Hexagonal V2Cr2BP2 from first principles

The starting structure is that of V4CP2 (P-62m), with the V on one of its sites replaced by Cr, and C replaced by B.

Method
VASP relaxed the atoms and the lattice in PBE, with PBE PAW potentials (B, P, V_pv, Cr_pv), a 520 eV cutoff, Gaussian smearing of 0.1 eV and 3×3×9 k-points along the computed cell's own vectors. The spins are collinear and spin–orbit coupling is left out, so no moment has an orbital part. An atom's moment is the part within a sphere round it, so the atoms' moments needn't add up to the cell's.

Computing times, on virtual CPUs of a shared server
Method | k-points | Work | Runs | Total CPU time
PBE (VASP) | 3×3×9 | 1 cell of 21 atoms, relaxed | 5 | 2.7 h
A total includes any relaxation, mostly from another method's geometry, and further runs for band edges, spin states, other properties or references, whose cells and meshes can differ.

The PBE formation energy is against the pure elements, each relaxed by the same method, and has no fitted corrections. In a test on known compounds, such values lay typically 0.05 eV per atom from measured enthalpies, and over 0.18 in one case of ten. It doesn't show whether the crystal is stable against other compounds.

Structure
The crystal is hexagonal (P-62m). Its 21-atom cell in JSON:
{"lattice_angstrom": [[9.4811, 0.0, 0.0], [-4.7406, 8.2109, 0.0], [0.0, 0.0, 3.1515]], "species": ["B", "B", "B", "P", "P", "P", "P", "P", "P", "V", "V", "V", "V", "V", "V", "Cr", "Cr", "Cr", "Cr", "Cr", "Cr"], "fractional": [[0.0, 0.6696, 0.0], [0.3304, 0.3304, 0.0], [0.6696, 0.0, 0.0], [0.0, 0.0, 0.0], [0.6667, 0.3333, 0.5], [0.3333, 0.6667, 0.5], [0.0, 0.2829, 0.5], [0.7171, 0.7171, 0.5], [0.2829, 0.0, 0.5], [0.8164, 0.0, 0.5], [0.1836, 0.1836, 0.5], [0.0, 0.8164, 0.5], [0.0, 0.5283, 0.5], [0.4717, 0.4717, 0.5], [0.5283, 0.0, 0.5], [0.4582, 0.2099, 0.0], [0.7901, 0.2483, 0.0], [0.7517, 0.5418, 0.0], [0.5418, 0.7517, 0.0], [0.2483, 0.7901, 0.0], [0.2099, 0.4582, 0.0]]}

Spin moments in μB, in the same order of atoms:
PBE: 0.00 0.00 0.00 0.00 −0.01 −0.01 0.00 0.00 0.00 −0.03 −0.03 −0.03 0.15 0.15 0.15 0.23 0.23 0.23 0.23 0.23 0.23

Results
Property | Method and value
Net spin moment of the 21-atom cell | PBE gives 1.81 μB
Formation energy | PBE gives −0.518 eV/atom
Volume | PBE gives 11.68 Å³ per atom

In PBE the state given has parallel spins, and no gap or one of under 0.1 eV. Its spins started with sizes of 2.5 μB on V and 3 μB on Cr. The crystal was first relaxed from a start with parallel spins, and two other patterns of signs were then tried at that geometry. Both ended with much the same moments as the first. An order that wasn't tried may lie lower. The relaxation kept the symmetry of the atoms and their starting spins. Any distortions of under 0.02 Å were then averaged out.